Computed properties of Bi2Sb2S3TeSe2 (Pm)

This crystal was built from Bi2Sb2S3Se3 (R3m; itself made from Bi2Sb2Se3Te3 by substitution) by replacing 33.3% of the Se by Te in an ordered pattern.

VASP relaxed the cell in PBE+D3(BJ), with PBE PAW potentials (S, Se, Sb, Te, Bi_d), a 450 eV cutoff, Gaussian smearing of 0.02 eV. That geometry also served for the hybrid HSE06@PBE (GPAW).

Computing times, on virtual CPUs of a shared server
Method | k-points | One run
PBE+D3(BJ) (VASP) | 5×3×1 | not given
HSE06@PBE (GPAW) | 3×2×1 | 2.8 min on 6 CPUs
One run is the wall time to compute the 20-atom cell from scratch, at fixed geometry with those k-points, plus any analysis of its bands, orbitals and charges, which differs between methods.

Spin-orbit coupling is left out of the properties listed below, though the crystal holds Bi and Te. The formation energy's elemental references include the S8 molecule.

Property | PBE+D3(BJ) | HSE06@PBE
Band gap (eV) | 0.46 | 0.85
Formation energy (eV/atom) | −0.297 | n/a
Volume per atom (Å³) | 26.72 | n/a

In PBE+D3(BJ) the gap is direct in this ordered cell; the valence edge is mainly S p and Se p; the conduction edge is mainly Sb p and Bi p.

At 0 K, the machine-learned potential SevenNet-0+D3(BJ) finds no imaginary vibration in a supercell of 40 atoms. Its PBE+D3(BJ) energy of mixing from Bi2Sb2S3Se3 and Bi2Sb2S3Te3 in the Cm structure is +14 meV/atom.

The crystal is monoclinic (Pm). Its primitive cell in extended XYZ format, in Å:
20
Lattice="4.0542 0 0 0 7.0205 -0.0105 0 -2.3681 18.7769" pbc="T T T"
S 0 2.305 15.226
S 2.027 -1.171 15.349
S 2.027 5.829 3.281
S 0 2.361 3.381
S 2.027 1.13 12.774
S 0 4.679 12.853
Te 0 0 0.034
Te 0 2.311 9.516
Se 2.027 3.507 0.042
Se 2.027 -1.192 9.559
Se 0 -0.04 5.745
Se 2.027 3.53 5.888
Sb 2.027 1.202 2.022
Sb 0 4.627 1.951
Sb 0 -0.071 11.473
Sb 2.027 3.526 11.501
Bi 2.027 1.123 7.362
Bi 0 4.726 7.521
Bi 0 0.029 16.771
Bi 2.027 3.461 16.651